Relaxed structures: BiSb

Biaxial strain was applied to BiSb in the (001) plane. Positive strain is tensile. Indices refer to the conventional cell of the ordered crystal (P2/c). The atoms and the rest of the lattice relaxed, so that the only stress is the imposed one.

BiSb (P2/c), -1% biaxial strain in the (001) plane, relaxed in PBEsol (VASP):
{"group": "P2/c", "cell": {"a": 4.505, "b": 8.78, "c": 7.672, "beta": 123.19}, "sites": [["Bi", "4g", 0.2868, 0.1308, 0.5125], ["Sb", "4g", 0.2953, 0.381, 0.0219]]}

BiSb (P2/c), -0.5% biaxial strain in the (001) plane, relaxed in PBEsol (VASP):
{"group": "P2/c", "cell": {"a": 4.527, "b": 8.825, "c": 7.674, "beta": 123.25}, "sites": [["Bi", "4g", 0.2885, 0.1308, 0.5121], ["Sb", "4g", 0.2967, 0.3811, 0.0215]]}

BiSb (P2/c), +0.5% biaxial strain in the (001) plane, relaxed in PBEsol (VASP):
{"group": "P2/c", "cell": {"a": 4.573, "b": 8.913, "c": 7.674, "beta": 123.33}, "sites": [["Bi", "4g", 0.2923, 0.131, 0.5114], ["Sb", "4g", 0.2994, 0.3813, 0.0208]]}

BiSb (P2/c), +1% biaxial strain in the (001) plane, relaxed in PBEsol (VASP):
{"group": "P2/c", "cell": {"a": 4.596, "b": 8.958, "c": 7.673, "beta": 123.36}, "sites": [["Bi", "4g", 0.2942, 0.1311, 0.5111], ["Sb", "4g", 0.3007, 0.3814, 0.0205]]}

BiSb (P2/c), +1% biaxial strain in the (001) plane, other dimensions held, relaxed in PBEsol (VASP):
{"group": "P2/c", "cell": {"a": 4.596, "b": 8.958, "c": 7.698, "beta": 123.56}, "sites": [["Bi", "4g", 0.2941, 0.1311, 0.5111], ["Sb", "4g", 0.3006, 0.3814, 0.0205]]}
